Relaxed structures: Ca5Mg

In Ca5Mg, every Mg atom was replaced by Cd or In. Each began in the structure of Ca5Mg, and the atoms and the lattice relaxed within its symmetry.

Ca5Mg (C2/m), relaxed in r2SCAN (our DFT code):
{"group": "C2/m", "cell": {"a": 13.644, "b": 4.186, "c": 8.706, "beta": 108.48}, "sites": [["Ca", "2a", 0, 0, 0], ["Ca", "4i", 0.1469, 0.5, 0.3517], ["Ca", "4i", 0.1654, 0.5, 0.8075], ["Mg", "2c", 0, 0, 0.5]]}

Ca5Mg (C2/m), relaxed in PBEsol (our DFT code):
{"group": "C2/m", "cell": {"a": 13.41, "b": 4.111, "c": 8.552, "beta": 108.41}, "sites": [["Ca", "2a", 0, 0, 0], ["Ca", "4i", 0.148, 0.5, 0.3507], ["Ca", "4i", 0.1654, 0.5, 0.8084], ["Mg", "2c", 0, 0, 0.5]]}

Ca5Mg (C2/m), relaxed in BEEF-vdW (VASP):
{"group": "C2/m", "cell": {"a": 13.639, "b": 4.179, "c": 8.757, "beta": 108.63}, "sites": [["Ca", "2a", 0, 0, 0], ["Ca", "4i", 0.1472, 0.5, 0.3518], ["Ca", "4i", 0.1658, 0.5, 0.8076], ["Mg", "2c", 0, 0, 0.5]]}

Ca5Mg (C2/m), relaxed in r2SCAN+SOC (our DFT code):
{"group": "C2/m", "cell": {"a": 13.66, "b": 4.185, "c": 8.692, "beta": 108.4}, "sites": [["Ca", "2a", 0, 0, 0], ["Ca", "4i", 0.147, 0.5, 0.3515], ["Ca", "4i", 0.1653, 0.5, 0.8076], ["Mg", "2c", 0, 0, 0.5]]}

Ca5Mg (C2/m), relaxed in HSEsol (our DFT code) (doubtful: it relaxed to a cell whose proportions differ from the given one's by over 8%):
{"group": "C2/m", "cell": {"a": 13.555, "b": 3.983, "c": 9.279, "beta": 110.57}, "sites": [["Ca", "2a", 0, 0, 0], ["Ca", "4i", 0.1446, 0.5, 0.355], ["Ca", "4i", 0.1688, 0.5, 0.8047], ["Mg", "2c", 0, 0, 0.5]]}

Ca5Mg (C2/m), relaxed in HSE06 (our DFT code) (doubtful: it relaxed to a cell whose proportions differ from the given one's by over 8%):
{"group": "C2/m", "cell": {"a": 13.671, "b": 4.017, "c": 9.386, "beta": 110.65}, "sites": [["Ca", "2a", 0, 0, 0], ["Ca", "4i", 0.1442, 0.5, 0.3555], ["Ca", "4i", 0.169, 0.5, 0.8042], ["Mg", "2c", 0, 0, 0.5]]}

Ca5Mg (C2/m), relaxed in LDA (CP2K):
{"group": "C2/m", "cell": {"a": 13.375, "b": 4.107, "c": 8.481, "beta": 108.29}, "sites": [["Ca", "2a", 0, 0, 0], ["Ca", "4i", 0.1478, 0.5, 0.3506], ["Ca", "4i", 0.1654, 0.5, 0.8085], ["Mg", "2c", 0, 0, 0.5]]}

Ca5Cd (C2/m), relaxed in PBEsol (our DFT code):
{"group": "C2/m", "cell": {"a": 13.169, "b": 3.987, "c": 8.75, "beta": 109.86}, "sites": [["Ca", "2a", 0, 0, 0], ["Ca", "4i", 0.138, 0.5, 0.3614], ["Ca", "4i", 0.1665, 0.5, 0.7964], ["Cd", "2c", 0, 0, 0.5]]}

Ca5Cd (C2/m), relaxed in r2SCAN+SOC (our DFT code):
{"group": "C2/m", "cell": {"a": 13.354, "b": 4.037, "c": 9.05, "beta": 110.47}, "sites": [["Ca", "2a", 0, 0, 0], ["Ca", "4i", 0.1357, 0.5, 0.3639], ["Ca", "4i", 0.1683, 0.5, 0.7948], ["Cd", "2c", 0, 0, 0.5]]}

Ca5Cd (C2/m), relaxed in HSEsol (our DFT code) (doubtful: it relaxed to a cell whose proportions differ from the given one's by over 8%):
{"group": "C2/m", "cell": {"a": 13.444, "b": 3.884, "c": 9.354, "beta": 111.8}, "sites": [["Ca", "2a", 0, 0, 0], ["Ca", "4i", 0.1352, 0.5, 0.3644], ["Ca", "4i", 0.1702, 0.5, 0.7939], ["Cd", "2c", 0, 0, 0.5]]}

Ca5Cd (C2/m), relaxed in HSE06 (our DFT code) (doubtful: it relaxed to a cell whose proportions differ from the given one's by over 8%):
{"group": "C2/m", "cell": {"a": 13.581, "b": 3.939, "c": 9.436, "beta": 111.63}, "sites": [["Ca", "2a", 0, 0, 0], ["Ca", "4i", 0.136, 0.5, 0.3636], ["Ca", "4i", 0.1704, 0.5, 0.7954], ["Cd", "2c", 0, 0, 0.5]]}

Ca5In (C2/m), relaxed in PBEsol (our DFT code):
{"group": "C2/m", "cell": {"a": 13.349, "b": 4.051, "c": 8.389, "beta": 108.95}, "sites": [["Ca", "2a", 0, 0, 0], ["Ca", "4i", 0.1422, 0.5, 0.3566], ["Ca", "4i", 0.1625, 0.5, 0.7988], ["In", "2c", 0, 0, 0.5]]}

Ca5In (C2/m), relaxed in BEEF-vdW (VASP):
{"group": "C2/m", "cell": {"a": 13.732, "b": 4.122, "c": 8.566, "beta": 108.7}, "sites": [["Ca", "2a", 0, 0, 0], ["Ca", "4i", 0.1436, 0.5, 0.3548], ["Ca", "4i", 0.164, 0.5, 0.8026], ["In", "2c", 0, 0, 0.5]]}

Ca5In (C2/m), relaxed in r2SCAN+SOC (our DFT code):
{"group": "C2/m", "cell": {"a": 13.564, "b": 4.177, "c": 8.37, "beta": 108.52}, "sites": [["Ca", "2a", 0, 0, 0], ["Ca", "4i", 0.1412, 0.5, 0.3554], ["Ca", "4i", 0.1614, 0.5, 0.8], ["In", "2c", 0, 0, 0.5]]}

Ca5In (C2/m), relaxed in HSEsol (our DFT code):
{"group": "C2/m", "cell": {"a": 13.548, "b": 4.135, "c": 8.331, "beta": 108.4}, "sites": [["Ca", "2a", 0, 0, 0], ["Ca", "4i", 0.1422, 0.5, 0.3545], ["Ca", "4i", 0.1616, 0.5, 0.8016], ["In", "2c", 0, 0, 0.5]]}

Ca5In (C2/m), relaxed in HSE06 (our DFT code):
{"group": "C2/m", "cell": {"a": 13.689, "b": 4.187, "c": 8.421, "beta": 108.37}, "sites": [["Ca", "2a", 0, 0, 0], ["Ca", "4i", 0.1424, 0.5, 0.3541], ["Ca", "4i", 0.162, 0.5, 0.8025], ["In", "2c", 0, 0, 0.5]]}
